Relaxed structures: AgPt3Au2

Biaxial strain was applied to AgPt3Au2 in the (001) plane. Positive strain is tensile. Indices refer to the conventional cell of the ordered crystal (C2). On the cubic axes of the simpler crystal in which Au, Pt and Ag aren't told apart, (001) is of the type {111}. The atoms and the rest of the lattice relaxed, so that the only stress is the imposed one.

AgPt3Au2 (C2), -0.8% biaxial strain in the (001) plane, relaxed in r2SCAN:
{"group": "C2", "cell": {"a": 4.883, "b": 8.497, "c": 4.883, "beta": 106.89}, "sites": [["Ag", "2a", 0, 0.6655, 0], ["Au", "2a", 0, 0.0038, 0], ["Au", "2b", 0, 0.8322, 0.5], ["Pt", "2a", 0, 0.3337, 0], ["Pt", "2b", 0, 0.1712, 0.5], ["Pt", "2b", 0, 0.4936, 0.5]]}

AgPt3Au2 (C2), -0.8% biaxial strain in the (001) plane, relaxed in PBEsol:
{"group": "C2", "cell": {"a": 4.845, "b": 8.422, "c": 4.856, "beta": 107.39}, "sites": [["Ag", "2a", 0, 0.6657, 0], ["Au", "2a", 0, 0.0033, 0], ["Au", "2b", 0, 0.8322, 0.5], ["Pt", "2a", 0, 0.3338, 0], ["Pt", "2b", 0, 0.1705, 0.5], ["Pt", "2b", 0, 0.4946, 0.5]]}

AgPt3Au2 (C2), +0.8% biaxial strain in the (001) plane, relaxed in r2SCAN:
{"group": "C2", "cell": {"a": 4.962, "b": 8.634, "c": 4.835, "beta": 108.35}, "sites": [["Ag", "2a", 0, 0.6646, 0], ["Au", "2a", 0, 0.0046, 0], ["Au", "2b", 0, 0.8323, 0.5], ["Pt", "2a", 0, 0.3334, 0], ["Pt", "2b", 0, 0.1729, 0.5], ["Pt", "2b", 0, 0.4922, 0.5]]}

AgPt3Au2 (C2), +0.8% biaxial strain in the (001) plane, relaxed in PBEsol:
{"group": "C2", "cell": {"a": 4.923, "b": 8.557, "c": 4.809, "beta": 108.72}, "sites": [["Ag", "2a", 0, 0.6649, 0], ["Au", "2a", 0, 0.0039, 0], ["Au", "2b", 0, 0.8323, 0.5], ["Pt", "2a", 0, 0.3336, 0], ["Pt", "2b", 0, 0.1719, 0.5], ["Pt", "2b", 0, 0.4934, 0.5]]}

AgPt3Au2 (C2), +1.6% biaxial strain in the (001) plane, relaxed in r2SCAN:
{"group": "C2", "cell": {"a": 5.001, "b": 8.702, "c": 4.813, "beta": 108.98}, "sites": [["Ag", "2a", 0, 0.6641, 0], ["Au", "2a", 0, 0.0051, 0], ["Au", "2b", 0, 0.8324, 0.5], ["Pt", "2a", 0, 0.3332, 0], ["Pt", "2b", 0, 0.1738, 0.5], ["Pt", "2b", 0, 0.4914, 0.5]]}

AgPt3Au2 (C2), +1.6% biaxial strain in the (001) plane, relaxed in PBEsol:
{"group": "C2", "cell": {"a": 4.963, "b": 8.625, "c": 4.785, "beta": 109.25}, "sites": [["Ag", "2a", 0, 0.6645, 0], ["Au", "2a", 0, 0.0044, 0], ["Au", "2b", 0, 0.8323, 0.5], ["Pt", "2a", 0, 0.3334, 0], ["Pt", "2b", 0, 0.1726, 0.5], ["Pt", "2b", 0, 0.4928, 0.5]]}

AgPt3Au2 (C2), +1.6% biaxial strain in the (001) plane, other dimensions held, relaxed in r2SCAN:
{"group": "C2", "cell": {"a": 5.001, "b": 8.702, "c": 4.866, "beta": 107.92}, "sites": [["Ag", "2a", 0, 0.6643, 0], ["Au", "2a", 0, 0.0051, 0], ["Au", "2b", 0, 0.8325, 0.5], ["Pt", "2a", 0, 0.3332, 0], ["Pt", "2b", 0, 0.1738, 0.5], ["Pt", "2b", 0, 0.4911, 0.5]]}

AgPt3Au2 (C2), +1.6% biaxial strain in the (001) plane, other dimensions held, relaxed in PBEsol:
{"group": "C2", "cell": {"a": 4.962, "b": 8.625, "c": 4.84, "beta": 108.37}, "sites": [["Ag", "2a", 0, 0.6646, 0], ["Au", "2a", 0, 0.0044, 0], ["Au", "2b", 0, 0.8324, 0.5], ["Pt", "2a", 0, 0.3335, 0], ["Pt", "2b", 0, 0.1726, 0.5], ["Pt", "2b", 0, 0.4925, 0.5]]}
